Relaxed structures: BaNa6Sb

In BaNa6Sb, every Sb atom was replaced by P or As. Each began in the structure of BaNa6Sb, and the atoms and the lattice relaxed within its symmetry.

BaNa6Sb (R-3m), unstable to distortion according to a learned potential, relaxed in r2SCAN (VASP):
{"group": "R-3m", "cell": {"a": 5.379, "c": 35.792}, "sites": [["Ba", "3a", 0, 0, 0], ["Na", "6c", 0, 0, 0.14], ["Na", "6c", 0, 0, 0.233], ["Na", "6c", 0, 0, 0.4101], ["Sb", "3b", 0, 0, 0.5]]}

BaNa6Sb (R-3m), unstable to distortion according to a learned potential, relaxed in PBEsol (VASP):
{"group": "R-3m", "cell": {"a": 5.365, "c": 34.854}, "sites": [["Ba", "3a", 0, 0, 0], ["Na", "6c", 0, 0, 0.1396], ["Na", "6c", 0, 0, 0.2356], ["Na", "6c", 0, 0, 0.4081], ["Sb", "3b", 0, 0, 0.5]]}

BaNa6Sb (R-3m), unstable to distortion according to a learned potential, relaxed in WC (SIESTA):
{"group": "R-3m", "cell": {"a": 5.411, "c": 33.341}, "sites": [["Ba", "3a", 0, 0, 0], ["Na", "6c", 0, 0, 0.1391], ["Na", "6c", 0, 0, 0.2424], ["Na", "6c", 0, 0, 0.4056], ["Sb", "3b", 0, 0, 0.5]]}

BaNa6P (R-3m), unstable to distortion according to a learned potential, relaxed in PBEsol (VASP):
{"group": "R-3m", "cell": {"a": 4.881, "c": 45.849}, "sites": [["Ba", "3a", 0, 0, 0], ["Na", "6c", 0, 0, 0.1557], ["Na", "6c", 0, 0, 0.2726], ["Na", "6c", 0, 0, 0.4407], ["P", "3b", 0, 0, 0.5]]}

BaNa6P (R-3m), unstable to distortion according to a learned potential, relaxed in WC (SIESTA):
{"group": "R-3m", "cell": {"a": 4.806, "c": 45.694}, "sites": [["Ba", "3a", 0, 0, 0], ["Na", "6c", 0, 0, 0.1549], ["Na", "6c", 0, 0, 0.2734], ["Na", "6c", 0, 0, 0.4401], ["P", "3b", 0, 0, 0.5]]}

BaNa6As (R-3m), unstable to distortion according to a learned potential, relaxed in PBEsol (VASP):
{"group": "R-3m", "cell": {"a": 5.235, "c": 34.419}, "sites": [["As", "3b", 0, 0, 0.5], ["Ba", "3a", 0, 0, 0], ["Na", "6c", 0, 0, 0.1434], ["Na", "6c", 0, 0, 0.2378], ["Na", "6c", 0, 0, 0.4133]]}

BaNa6As (R-3m), unstable to distortion according to a learned potential, relaxed in WC (SIESTA):
{"group": "R-3m", "cell": {"a": 5.249, "c": 33.611}, "sites": [["As", "3b", 0, 0, 0.5], ["Ba", "3a", 0, 0, 0], ["Na", "6c", 0, 0, 0.1438], ["Na", "6c", 0, 0, 0.243], ["Na", "6c", 0, 0, 0.4125]]}

BaNa6As (R-3m), held on the lattice of BaNa6Sb, relaxed in r2SCAN (VASP):
{"group": "R-3m", "cell": {"a": 5.383, "c": 35.606}, "sites": [["As", "3b", 0, 0, 0.5], ["Ba", "3a", 0, 0, 0], ["Na", "6c", 0, 0, 0.1457], ["Na", "6c", 0, 0, 0.2401], ["Na", "6c", 0, 0, 0.4176]]}

BaNa6As (R-3m), held on the lattice of BaNa6Sb, relaxed in PBEsol (VASP):
{"group": "R-3m", "cell": {"a": 5.365, "c": 34.852}, "sites": [["As", "3b", 0, 0, 0.5], ["Ba", "3a", 0, 0, 0], ["Na", "6c", 0, 0, 0.1452], ["Na", "6c", 0, 0, 0.2418], ["Na", "6c", 0, 0, 0.4156]]}

BaNa6As (R-3m), held on the lattice of BaNa6Sb, relaxed in WC (SIESTA):
{"group": "R-3m", "cell": {"a": 5.41, "c": 33.326}, "sites": [["As", "3b", 0, 0, 0.5], ["Ba", "3a", 0, 0, 0], ["Na", "6c", 0, 0, 0.1446], ["Na", "6c", 0, 0, 0.2474], ["Na", "6c", 0, 0, 0.413]]}
